Crystal record: Ag3SiP7 (P21/m)

Ag3SiP7 was built from Ag3SnP7 (P21/m) by replacing Sn by Si.

Method
VASP relaxed the cell in r2SCAN, with PBE PAW potentials (Si, P, Ag), a 450 eV cutoff, Gaussian smearing of 0.02 eV. That geometry also served for the hybrid HSE06@PBE (GPAW). A copy was also relaxed with PBEsol (VASP).

Computing times, on virtual CPUs of a shared server
Method | k-points | One run
r2SCAN (VASP) | 4×2×4 | not given
r2SCAN (GPAW) | 4×2×4 | 28 min on 8 CPUs
PBEsol (VASP) | 4×2×4 | not given
SCAN (GPAW) | 4×2×4 | 23 min on 8 CPUs
HSE06@PBE (GPAW) | 2×1×2 | 1.7 min on 4 CPUs
One run is the wall time to compute the 22-atom cell from scratch, at fixed geometry with those k-points, plus any analysis of its bands, orbitals and charges, which differs between methods.

The HSE06@PBE k-mesh misses a band edge, which was reached by a step of 0.16 eV along the r2SCAN bands. The formation energy's elemental references include orthorhombic P. In r2SCAN, the conduction edge lies off the points of symmetry and was only roughly located, which at times puts the electron mass 10% or more off. In r2SCAN, the valence edge lies off the points of symmetry and was only roughly located, which at times puts the hole mass 10% or more off.

Structure
{"space_group": "P21/m (No. 11)", "abc_angstrom": [6.201, 10.984, 6.31], "angles": [90, 106.9, 90], "sites": [["P", "4f", 0.1704, 0.0818, 0.8363], ["P", "4f", 0.2836, 0.0803, 0.1957], ["P", "4f", 0.1989, 0.6029, 0.2773], ["P", "2e", 0.3039, 0.25, 0.7321], ["Ag", "2e", 0.0792, 0.25, 0.3117], ["Ag", "4f", 0.6955, 0.1158, 0.3044], ["Si", "2e", 0.3071, 0.75, 0.0543]]}

Properties
Band gap (eV): r2SCAN gives 0.60, HSE06@PBE gives 1.02, PBEsol gives 0.27
Formation energy (eV/atom): r2SCAN gives −0.064, PBEsol gives −0.068
Volume per atom (Å³): r2SCAN gives 18.69, PBEsol gives 18.17
Harmonic-mean electron mass (m_e): r2SCAN gives 0.358
Harmonic-mean hole mass (m_e): r2SCAN gives 0.55

In r2SCAN the gap is indirect; the valence edge is mainly P p and Ag d.

Stability
At 0 K, the machine-learned potential PET-OMat-S finds no imaginary vibration at the zone centre.